Relaxed structures: MnAl5

Films of MnAl5 with (10-10) faces were cut to different thicknesses. Each has the bulk's composition, and bare surfaces. Indices refer to the conventional cell of the ordered crystal (P6322). On the hexagonal axes of the simpler crystal in which Al and Mn aren't told apart, (10-10) is of the type {11-20}. The in-plane lattice was held at the bulk's, and all atoms relaxed.

The (10-10) surface of MnAl5 (P6322), 4.1 Å film, spin-polarized, relaxed in PBEsol (Quantum ESPRESSO):
12
Lattice="4.7558 0 0 0 8.6673 0 0 0 15.8575" pbc="T T F"
Al 0 6.5 6.309
Al 1.373 0.056 6.465
Al 3.383 4.278 6.465
Mn 0 2.167 7.019
Al 2.378 2.167 7.845
Al 3.842 0 7.929
Al 0.914 4.334 7.929
Al 2.378 6.5 8.012
Mn 0 6.5 8.839
Al 3.383 4.39 9.393
Al 1.373 8.611 9.393
Al 0 2.167 9.549

The (10-10) surface of MnAl5 (P6322), 8.2 Å film, relaxed in PBEsol (Quantum ESPRESSO) (doubtful):
24
Lattice="4.7558 0 0 0 8.6673 0 0 0 19.9786" pbc="T T F"
Al 1.422 0.156 6.458
Al 3.333 4.178 6.458
Al 0 6.5 6.481
Mn 0 2.167 7.088
Al 0.863 4.354 7.833
Al 2.378 6.5 7.837
Al 3.892 8.647 7.833
Al 2.378 2.167 7.957
Mn 0 6.5 9.194
Al 1.452 0.013 9.298
Al 3.304 4.32 9.298
Al 0 2.167 9.477
Al 2.378 6.5 10.502
Al 0.926 4.347 10.68
Al 3.83 8.654 10.68
Mn 2.378 2.167 10.785
Al 0 6.5 12.022
Al 1.514 0.02 12.146
Al 0 2.167 12.142
Al 3.241 4.314 12.146
Mn 2.378 6.5 12.891
Al 2.378 2.167 13.498
Al 0.956 4.49 13.521
Al 3.8 8.511 13.521

The (10-10) surface of MnAl5 (P6322), 12.4 Å film, relaxed in PBEsol (Quantum ESPRESSO) (doubtful):
36
Lattice="4.7558 0 0 0 8.6673 0 0 0 24.0997" pbc="T T F"
Al 1.436 0.154 6.431
Al 3.319 4.18 6.431
Al 0 6.5 6.495
Mn 0 2.167 7.056
Al 0.85 4.353 7.815
Al 3.905 8.648 7.815
Al 2.378 2.167 7.941
Al 2.378 6.5 7.887
Al 1.491 0.006 9.28
Al 3.265 4.327 9.28
Mn 0 6.5 9.312
Al 0 2.167 9.427
Al 0.864 4.34 10.619
Al 2.378 6.5 10.63
Al 3.891 8.661 10.619
Mn 2.378 2.167 10.794
Al 1.604 0 12.05
Al 3.152 4.334 12.05
Al 0 6.5 12.004
Al 0 2.167 12.096
Mn 2.378 6.5 13.306
Al 3.891 0.006 13.48
Al 2.378 2.167 13.47
Al 0.864 4.327 13.48
Al 0 6.5 14.672
Mn 0 2.167 14.788
Al 3.265 4.34 14.82
Al 1.491 8.661 14.82
Al 2.378 2.167 16.212
Al 2.378 6.5 16.159
Al 3.905 0.02 16.285
Al 0.85 4.314 16.285
Mn 0 6.5 17.043
Al 0 2.167 17.604
Al 3.319 4.487 17.668
Al 1.436 8.514 17.668
